Relaxed structures: YScAlN3

Biaxial strain was applied to YScAlN3 in the (010) plane. Positive strain is tensile. Indices refer to the conventional cell of the ordered crystal (Imm2). The atoms and the rest of the lattice relaxed, so that the only stress is the imposed one.

YScAlN3 (Imm2), -1% biaxial strain in the (010) plane, relaxed in PBEsol (VASP):
{"group": "Imm2", "cell": {"a": 3.111, "b": 4.663, "c": 9.347}, "sites": [["Al", "2a", 0, 0, 0.6679], ["N", "2b", 0, 0.5, 0.0106], ["N", "2b", 0, 0.5, 0.3123], ["N", "2b", 0, 0.5, 0.6773], ["Sc", "2a", 0, 0, 0.3329], ["Y", "2a", 0, 0, 0.999]]}

YScAlN3 (Imm2), -2% biaxial strain in the (010) plane, relaxed in PBEsol (VASP):
{"group": "Imm2", "cell": {"a": 3.079, "b": 4.698, "c": 9.253}, "sites": [["Al", "2a", 0, 0, 0.6672], ["N", "2b", 0, 0.5, 0.0111], ["N", "2b", 0, 0.5, 0.3117], ["N", "2b", 0, 0.5, 0.6776], ["Sc", "2a", 0, 0, 0.3339], ["Y", "2a", 0, 0, 0.9985]]}

YScAlN3 (Imm2), -3% biaxial strain in the (010) plane, relaxed in PBEsol (VASP):
{"group": "Imm2", "cell": {"a": 3.048, "b": 4.733, "c": 9.158}, "sites": [["Al", "2a", 0, 0, 0.6667], ["N", "2b", 0, 0.5, 0.0116], ["N", "2b", 0, 0.5, 0.311], ["N", "2b", 0, 0.5, 0.6779], ["Sc", "2a", 0, 0, 0.3349], ["Y", "2a", 0, 0, 0.998]]}

YScAlN3 (Imm2), -3% biaxial strain in the (010) plane, other dimensions held, relaxed in PBEsol (VASP):
{"group": "Imm2", "cell": {"a": 3.048, "b": 4.63, "c": 9.158}, "sites": [["Al", "2a", 0, 0, 0.667], ["N", "2b", 0, 0.5, 0.0114], ["N", "2b", 0, 0.5, 0.3114], ["N", "2b", 0, 0.5, 0.6777], ["Sc", "2a", 0, 0, 0.3343], ["Y", "2a", 0, 0, 0.9982]]}
